Relaxed structures: YScInN3

The Sc and Y atoms of YScInN3 were arranged in different patterns on the sites that they share. All patterns used one cell of 12 atoms with 4 of these sites, and the atoms and the lattice relaxed.

YScInN3 (Cmmm), relaxed in PBEsol (VASP):
{"group": "Cmmm", "cell": {"a": 4.683, "b": 14.024, "c": 4.669}, "sites": [["In", "2a", 0, 0, 0], ["In", "2c", 0, 0.5, 0.5], ["N", "2b", 0, 0.5, 0], ["N", "2d", 0, 0, 0.5], ["N", "4i", 0, 0.1739, 0], ["N", "4j", 0, 0.3341, 0.5], ["Sc", "4i", 0, 0.3326, 0], ["Y", "4j", 0, 0.1646, 0.5]]}

YScInN3 (Cmcm), relaxed in PBEsol (VASP):
{"group": "Cmcm", "cell": {"a": 4.678, "b": 13.95, "c": 4.687}, "sites": [["In", "4c", 0, 0.2501, 0.25], ["N", "4c", 0, 0.0771, 0.25], ["N", "4c", 0, 0.2423, 0.75], ["N", "4c", 0, 0.4166, 0.25], ["Sc", "4c", 0, 0.0813, 0.75], ["Y", "4c", 0, 0.4124, 0.75]]}
